Relaxed structures: K5Cl3Br2

Films of K5Cl3Br2 with (100) faces were cut to different thicknesses. Each has the bulk's composition, and bare surfaces. Indices refer to the conventional cell of the ordered crystal (Immm). On the cubic axes of the simpler crystal in which Cl and Br aren't told apart, (100) is of the type {110}. The in-plane lattice was held at the bulk's, and all atoms relaxed.

The (100) surface of K5Cl3Br2 (Immm), 4.5 Å film, relaxed in PBEsol (GPAW):
20
Lattice="22.464 0 0 0 6.359 0 0 0 15.2375" pbc="T T F"
Br 6.703 0 6.371
Br 15.761 0 6.371
Cl 2.266 0 6.63
Cl 20.198 0 6.63
Cl 11.232 0 6.656
K 2.261 3.18 6.711
K 6.757 3.18 6.662
K 11.232 3.18 6.727
K 15.707 3.18 6.662
K 20.203 3.18 6.711
K 0 0 8.511
K 8.971 0 8.527
K 13.493 0 8.527
K 4.475 0 8.575
K 17.989 0 8.575
Cl 0 3.18 8.582
Cl 8.966 3.18 8.608
Cl 13.498 3.18 8.608
Br 4.529 3.18 8.867
Br 17.935 3.18 8.867

The (100) surface of K5Cl3Br2 (Immm), 6.7 Å film, relaxed in PBEsol (GPAW):
30
Lattice="22.464 0 0 0 6.359 0 0 0 17.4751" pbc="T T F"
Br 6.754 0 6.424
Br 15.71 0 6.424
Cl 2.206 0 6.589
Cl 11.232 0 6.608
Cl 20.258 0 6.589
K 2.182 3.18 6.592
K 6.833 3.18 6.569
K 15.631 3.18 6.569
K 20.282 3.18 6.592
K 11.232 3.18 6.654
K 0 0 8.738
K 4.41 0 8.738
K 9.036 0 8.738
K 13.428 0 8.738
K 18.054 0 8.738
Cl 0 3.18 8.738
Br 4.515 3.18 8.738
Cl 9.006 3.18 8.738
Cl 13.458 3.18 8.738
Br 17.949 3.18 8.738
K 11.232 3.18 10.821
Cl 2.206 0 10.886
Cl 11.232 0 10.867
Cl 20.258 0 10.886
K 2.182 3.18 10.883
K 6.833 3.18 10.906
K 15.631 3.18 10.906
K 20.282 3.18 10.883
Br 6.754 0 11.051
Br 15.71 0 11.051

The (100) surface of K5Cl3Br2 (Immm), 9.0 Å film, relaxed in PBEsol (GPAW):
40
Lattice="22.464 0 0 0 6.359 0 0 0 19.7126" pbc="T T F"
Br 6.757 0 6.396
Br 15.707 0 6.396
Cl 2.175 0 6.579
Cl 11.232 0 6.591
Cl 20.289 0 6.579
K 2.174 3.18 6.61
K 6.837 3.18 6.613
K 15.627 3.18 6.613
K 20.29 3.18 6.61
K 11.232 3.18 6.679
K 4.403 0 8.613
K 18.061 0 8.613
K 0 0 8.685
K 9.048 0 8.656
K 13.416 0 8.656
Cl 0 3.18 8.719
Br 4.5 3.18 8.735
Cl 9.013 3.18 8.721
Cl 13.451 3.18 8.721
Br 17.964 3.18 8.735
Cl 2.219 0 10.991
Br 6.732 0 10.978
Cl 11.232 0 10.994
Br 15.732 0 10.978
Cl 20.245 0 10.991
K 11.232 3.18 11.027
K 2.184 3.18 11.057
K 6.829 3.18 11.1
K 15.635 3.18 11.1
K 20.28 3.18 11.057
K 0 0 13.033
K 4.395 0 13.1
K 9.058 0 13.102
K 13.406 0 13.102
K 18.069 0 13.1
Cl 0 3.18 13.122
Cl 9.057 3.18 13.133
Cl 13.407 3.18 13.133
Br 4.475 3.18 13.316
Br 17.989 3.18 13.316
